Relaxed structures: FeCoPd6

Hydrostatic pressure was applied to FeCoPd6. The atoms and the lattice relaxed at each pressure.

FeCoPd6 (P4/mmm), at 2.5 GPa, spin-polarized, relaxed in PBEsol:
{"group": "P4/mmm", "cell": {"a": 3.796, "c": 7.605}, "sites": [["Co", "1b", 0, 0, 0.5], ["Fe", "1a", 0, 0, 0], ["Pd", "1c", 0.5, 0.5, 0], ["Pd", "1d", 0.5, 0.5, 0.5], ["Pd", "4i", 0, 0.5, 0.2505]]}

FeCoPd6 (P4/mmm), at 5 GPa, spin-polarized, relaxed in PBEsol:
{"group": "P4/mmm", "cell": {"a": 3.782, "c": 7.577}, "sites": [["Co", "1b", 0, 0, 0.5], ["Fe", "1a", 0, 0, 0], ["Pd", "1c", 0.5, 0.5, 0], ["Pd", "1d", 0.5, 0.5, 0.5], ["Pd", "4i", 0, 0.5, 0.2506]]}

FeCoPd6 (P4/mmm), at 7.5 GPa, spin-polarized, relaxed in PBEsol:
{"group": "P4/mmm", "cell": {"a": 3.768, "c": 7.55}, "sites": [["Co", "1b", 0, 0, 0.5], ["Fe", "1a", 0, 0, 0], ["Pd", "1c", 0.5, 0.5, 0], ["Pd", "1d", 0.5, 0.5, 0.5], ["Pd", "4i", 0, 0.5, 0.2506]]}

FeCoPd6 (P4/mmm), at 10 GPa, spin-polarized, relaxed in PBEsol:
{"group": "P4/mmm", "cell": {"a": 3.755, "c": 7.525}, "sites": [["Co", "1b", 0, 0, 0.5], ["Fe", "1a", 0, 0, 0], ["Pd", "1c", 0.5, 0.5, 0], ["Pd", "1d", 0.5, 0.5, 0.5], ["Pd", "4i", 0, 0.5, 0.2506]]}
